Relaxed structures: CoNiCu

Superlattices of CoNiCu and RhNiCu were built with (0001) interfaces. Each has n planes of Co and then n of Rh, and n was varied. Each stands free: its atoms and lattice relaxed, so the two kinds of layer share one in-plane lattice. The two pure crystals are given unstrained, in the same structure.

CoRhNi2Cu2 (P3m1), 2 + 2 superlattice, spin-polarized, relaxed in PBEsol (VASP):
{"group": "P3m1", "cell": {"a": 2.535, "c": 24.561}, "sites": [["Co", "1a", 0, 0, 0.6679], ["Co", "1a", 0, 0, 0.912], ["Cu", "1b", "1/3", "2/3", 0.2514], ["Cu", "1b", "1/3", "2/3", 0.5074], ["Cu", "1b", "1/3", "2/3", 0.7511], ["Cu", "1b", "1/3", "2/3", 0.9951], ["Ni", "1c", "2/3", "1/3", 0.0774], ["Ni", "1c", "2/3", "1/3", 0.3334], ["Ni", "1c", "2/3", "1/3", 0.5899], ["Ni", "1c", "2/3", "1/3", 0.8338], ["Rh", "1a", 0, 0, 0.1623], ["Rh", "1a", 0, 0, 0.4183]]}

RhNiCu (P3m1), spin-polarized, relaxed in PBEsol (VASP):
{"group": "P3m1", "cell": {"a": 2.589, "c": 6.193}, "sites": [["Cu", "1a", 0, 0, 0.0092], ["Ni", "1c", "2/3", "1/3", 0.3298], ["Rh", "1b", "1/3", "2/3", 0.661]]}
